YSbO2F2 (P-4m2)

YSbO2F2 was modelled from YBiO2F2 (P-4m2) by replacing Bi by Sb.

Method
The geometry is from r2SCAN (VASP, 520 eV cutoff) under symmetry constraints. Single-point runs followed with the hybrid HSE06 (VASP). Values from PBEsol (VASP) and the machine-learned potential SevenNet-0 follow a separate relaxation.

Computing times, on virtual CPUs of a shared Intel Xeon server
Method | k-points | One run
r2SCAN (VASP) | 9×9×7 | 3.6 min on 1 CPU
PBEsol (VASP) | 9×9×7 | 79 s on 1 CPU
mBJ (VASP) | 9×9×7 | 2.4 min on 1 CPU
TM (VASP) | 9×9×7 | 3.8 min on 1 CPU
HSE06 (VASP) | 8×8×6 | 15 min on 8 CPUs
DD-r2SCANH (VASP) | 5×5×4 | 7.8 min on 6 CPUs
HSE06+BSE (VASP) | 9×9×6 | 22 min on 16 CPUs
SevenNet-0 | n/a | under 1 s on 1 CPU
One run is the wall time to compute the 6-atom cell from scratch, at fixed geometry with those k-points, plus any analysis of its bands, orbitals and charges, which differs between methods. HSE06 (VASP) takes its exact exchange from every second k-point along each axis. One run of DD-r2SCANH (VASP) leaves out the run for its permittivity. The time of a method with +BSE in its name includes its semilocal bands and screening, but not the run whose gap it borrows.

A machine-learned potential finds that this structure, once disturbed, distorts and gains at least 151 meV per atom. Spin-orbit coupling is left out of the properties listed below, though the crystal holds Sb. Optical values are for the mean permittivity over polarisations, from direct transitions, broadened by 0.1 eV or more, and lack excitons, local fields and phonons. They have a k-mesh of their own (24×24×18), which can leave them a few per cent off. For HSE06 they come from the transitions of r2SCAN, all moved by the difference between the direct gaps, which can jump by a few tenths of an eV where that gap changes its k-point or its bands. The onset of absorption is not the band gap. In tests on known crystals, it was typically 23% too low in PBEsol and 8% too low in r2SCAN, but 9% too high with the hybrid HSE06. In tests on transparent crystals, the index at 589 nm was typically 11% too high in PBEsol and 6% too high in r2SCAN, and 3 or 4% off with the hybrid HSE06.

Structure
The crystal is tetragonal, P-4m2 (No. 115), with a = 3.848 Å, c = 5.509 Å. Its sites are O 2g (0, 1/2, 0.269); F 2g (1/2, 0, 0.212); Y 1a (0, 0, 0); Sb 1c (1/2, 1/2, 1/2). Y has 4 F at 2.25 and 4 O at 2.43 Å; Sb has 4 F at 2.49 and 4 O at 2.31 Å.

Properties
Band gap (eV): r2SCAN gives 1.36, HSE06 gives 1.98, PBEsol gives 1.14
Formation energy (eV/atom): r2SCAN gives −2.911, PBEsol gives −2.763, SevenNet-0 gives −2.673
Volume per atom (Å³): r2SCAN gives 13.59, PBEsol gives 13.39, SevenNet-0 gives 14.01
Onset of strong absorption (10 per μm), in eV: r2SCAN gives 3.51, HSE06 gives 4.25, PBEsol gives 3.23
Reflectance at 589 nm (%): r2SCAN gives 16.1, HSE06 gives 13.8, PBEsol gives 18.8
Refractive index at 589 nm: r2SCAN gives 2.34, HSE06 gives 2.18, PBEsol gives 2.53

In r2SCAN the gap is indirect; the valence edge is mainly O p and Sb s; the conduction edge is mainly Sb p. The hybrid DD-r2SCANH in the program VASP disagrees on the band gap, giving 2.51 eV. Excitons were added by the Bethe-Salpeter equation (HSE06+BSE, in VASP), on r2SCAN bands moved rigidly to the gap of HSE06. The equation's k-mesh and limited bands can put its refractive index 5% off, or 10% near the absorption edge. HSE06's gap is often 1 to 3 eV too narrow in a wide-gap crystal, and about 1 eV in a thin film, which puts the excitons too low by as much, and an index up to 15% too high. In HSE06+BSE, the mean refractive index at 589 nm is 2.43.

Stability
At 0 K, PBEsol finds it unstable, with imaginary vibration at the zone centre (down to 87i cm⁻¹).